Computed properties of Sn3Si2GeSe12 (P1)

This crystal was modelled from SnSiO4 (P2; itself made from SiO2 by substitution) by replacing 33.3% of the Si by Ge in an ordered pattern, then replacing O by Se.

PBE: plane-wave DFT (VASP), gave the structure
HSE06@PBE: hybrid DFT (GPAW), at the PBE geometry
SevenNet-0: machine-learned potential, relaxed for itself

Computing times, on virtual CPUs of a shared server
Method | k-points | One run
PBE (VASP) | 3×4×2 | not given
mBJ (VASP) | 3×4×2 | not given
HSE06@PBE (GPAW) | 2×2×1 | 2.2 min on 8 CPUs
SevenNet-0 | n/a | under 1 s on 1 CPU
One run is the wall time to compute the 18-atom cell from scratch, at fixed geometry with those k-points, plus any analysis of its bands, orbitals and charges, which differs between methods.

The crystal is triclinic (P1). Its primitive cell in extended XYZ format, in Å:
18
Lattice="7.4773 -0.0292 0.0353 -0.0254 6.2607 0.0551 0.0528 0.1007 11.7363" pbc="T T T"
Se 0.849 1.211 9.393
Se 5.598 1.426 6.452
Se 3.069 4.109 7.549
Se 4.206 1.251 10.249
Se 1.884 4.213 11.646
Se 6.323 4.214 8.507
Se 1.253 4.027 3.325
Se 5.677 4.031 0.255
Se 3.327 1.253 1.847
Se 4.491 4.123 4.281
Se 1.482 0.818 5.158
Se 6.842 1.081 2.167
Ge 6.082 1.832 8.795
Si 3.726 2.797 0.123
Si 1.387 1.742 3.036
Sn 1.25 4.89 9.2
Sn 6.36 4.8 2.659
Sn 3.721 5.992 5.902

Si has 4 Se at 2.30 to 2.35 Å; Sn has 4 Se at 2.57 to 2.63 Å; Ge has 4 Se at 2.41 to 2.44 Å.

Method | Band gap (eV) | Formation energy (eV/atom) | Volume per atom (Å³) | Bulk modulus (GPa)
PBE | 0.98 | −0.256 | 30.52 | n/a
HSE06@PBE | 1.75 | n/a | n/a | n/a
SevenNet-0 | n/a | −0.303 | 30.08 | 18

In PBE the gap is indirect; the valence edge is mainly Se p; the conduction edge is mainly Se p.

At 0 K, SevenNet-0 finds no imaginary vibration in a supercell of 72 atoms.